Relaxed structures: SnS2

Shear strain was applied to SnS2 between [1-100] and [0001]. The strain is the decrease of the right angle between them, in hundredths of a radian. Only the atoms relaxed in the strained cells.

SnS2 (P63mc), relaxed in rev-vdW-DF2 (Quantum ESPRESSO):
{"group": "P6_3mc", "cell": {"a": 3.689, "c": 11.784}, "sites": [["S", "2a", 0, 0, 0.126], ["S", "2b", "1/3", "2/3", 0.3741], ["Sn", "2b", "1/3", "2/3", 0.9999]]}

SnS2 (P63mc), relaxed in SCAN+rVV10 (VASP):
{"group": "P6_3mc", "cell": {"a": 3.663, "c": 11.952}, "sites": [["S", "2a", 0, 0, 0.1222], ["S", "2b", "1/3", "2/3", 0.3777], ["Sn", "2b", "1/3", "2/3", 0]]}

SnS2 (P63mc), +1.12% shear strain between [1-100] and [0001], relaxed in r2SCAN+D3(BJ) (VASP):
{"group": "Cm", "cell": {"a": 6.337, "b": 3.658, "c": 11.901, "beta": 90.64}, "sites": [["S", "2a", 0.0019, 0, 0.6228], ["S", "2a", 0.0028, 0, 0.1229], ["S", "2a", 0.164, 0.5, 0.3771], ["S", "2a", 0.3315, 0, 0.8773], ["Sn", "2a", 0.1671, 0.5, 0.0001], ["Sn", "2a", 0.3329, 0, 0.4999]]}

SnS2 (P63mc), +1.12% shear strain between [1-100] and [0001], relaxed in rev-vdW-DF2 (Quantum ESPRESSO):
{"group": "Cm", "cell": {"a": 6.39, "b": 3.689, "c": 11.784, "beta": 90.64}, "sites": [["S", "2a", 0.002, 0, 0.6259], ["S", "2a", 0.0025, 0, 0.1261], ["S", "2a", 0.1642, 0.5, 0.374], ["S", "2a", 0.3314, 0, 0.8741], ["Sn", "2a", 0.1669, 0.5, 0], ["Sn", "2a", 0.333, 0, 0.4998]]}

SnS2 (P63mc), +1.12% shear strain between [1-100] and [0001], relaxed in r2SCAN+rVV10 (VASP):
{"group": "Cm", "cell": {"a": 6.342, "b": 3.662, "c": 11.917, "beta": 90.64}, "sites": [["S", "2a", 0.002, 0, 0.6229], ["S", "2a", 0.0027, 0, 0.1229], ["S", "2a", 0.1641, 0.5, 0.3772], ["S", "2a", 0.3314, 0, 0.8771], ["Sn", "2a", 0.1669, 0.5, 0.9999], ["Sn", "2a", 0.333, 0, 0.5]]}

SnS2 (P63mc), +1.12% shear strain between [1-100] and [0001], relaxed in SCAN+rVV10 (VASP):
{"group": "Cm", "cell": {"a": 6.345, "b": 3.663, "c": 11.951, "beta": 90.64}, "sites": [["S", "2a", 0.0021, 0, 0.6221], ["S", "2a", 0.0025, 0, 0.1224], ["S", "2a", 0.1641, 0.5, 0.3776], ["S", "2a", 0.3308, 0, 0.8779], ["Sn", "2a", 0.167, 0.5, 0.0002], ["Sn", "2a", 0.3335, 0, 0.4998]]}

SnS2 (P63mc), +2.25% shear strain between [1-100] and [0001], relaxed in r2SCAN+D3(BJ) (VASP):
{"group": "Cm", "cell": {"a": 6.337, "b": 3.658, "c": 11.901, "beta": 91.29}, "sites": [["S", "2a", 0.0036, 0, 0.6228], ["S", "2a", 0.0058, 0, 0.1229], ["S", "2a", 0.161, 0.5, 0.3771], ["S", "2a", 0.3298, 0, 0.8772], ["Sn", "2a", 0.1677, 0.5, 0], ["Sn", "2a", 0.3322, 0, 0.4999]]}

SnS2 (P63mc), +2.25% shear strain between [1-100] and [0001], relaxed in rev-vdW-DF2 (Quantum ESPRESSO):
{"group": "Cm", "cell": {"a": 6.39, "b": 3.689, "c": 11.785, "beta": 91.29}, "sites": [["S", "2a", 0.0037, 0, 0.626], ["S", "2a", 0.0054, 0, 0.126], ["S", "2a", 0.1614, 0.5, 0.374], ["S", "2a", 0.3297, 0, 0.874], ["Sn", "2a", 0.1674, 0.5, 0.9999], ["Sn", "2a", 0.3324, 0, 0.4999]]}

SnS2 (P63mc), +3.38% shear strain between [1-100] and [0001], relaxed in r2SCAN+D3(BJ) (VASP):
{"group": "Cm", "cell": {"a": 6.338, "b": 3.658, "c": 11.902, "beta": 91.94}, "sites": [["S", "2a", 0.0049, 0, 0.6229], ["S", "2a", 0.0092, 0, 0.1229], ["S", "2a", 0.1577, 0.5, 0.3772], ["S", "2a", 0.3285, 0, 0.8772], ["Sn", "2a", 0.1686, 0.5, 0], ["Sn", "2a", 0.3311, 0, 0.5]]}

SnS2 (P63mc), +3.38% shear strain between [1-100] and [0001], relaxed in rev-vdW-DF2 (Quantum ESPRESSO):
{"group": "Cm", "cell": {"a": 6.391, "b": 3.689, "c": 11.786, "beta": 91.94}, "sites": [["S", "2a", 0.0054, 0, 0.6261], ["S", "2a", 0.0083, 0, 0.126], ["S", "2a", 0.1586, 0.5, 0.3741], ["S", "2a", 0.328, 0, 0.874], ["Sn", "2a", 0.1678, 0.5, 0.9999], ["Sn", "2a", 0.3319, 0, 0.5]]}

SnS2 (P63mc), +3.38% shear strain between [1-100] and [0001], relaxed in LDA (VASP):
{"group": "Cm", "cell": {"a": 6.301, "b": 3.637, "c": 11.444, "beta": 91.94}, "sites": [["S", "2a", 0.003, 0, 0.6291], ["S", "2a", 0.0109, 0, 0.1283], ["S", "2a", 0.1562, 0.5, 0.3718], ["S", "2a", 0.3303, 0, 0.871], ["Sn", "2a", 0.1704, 0.5, 0.9995], ["Sn", "2a", 0.3293, 0, 0.5003]]}

SnS2 (P63mc), +3.38% shear strain between [1-100] and [0001], relaxed in SCAN+rVV10 (VASP):
{"group": "Cm", "cell": {"a": 6.346, "b": 3.663, "c": 11.953, "beta": 91.94}, "sites": [["S", "2a", 0.0012, 0, 0.1227], ["S", "2a", 0.0134, 0, 0.6218], ["S", "2a", 0.1647, 0.5, 0.3773], ["S", "2a", 0.3215, 0, 0.8782], ["Sn", "2a", 0.1602, 0.5, 0.0005], ["Sn", "2a", 0.339, 0, 0.4995]]}
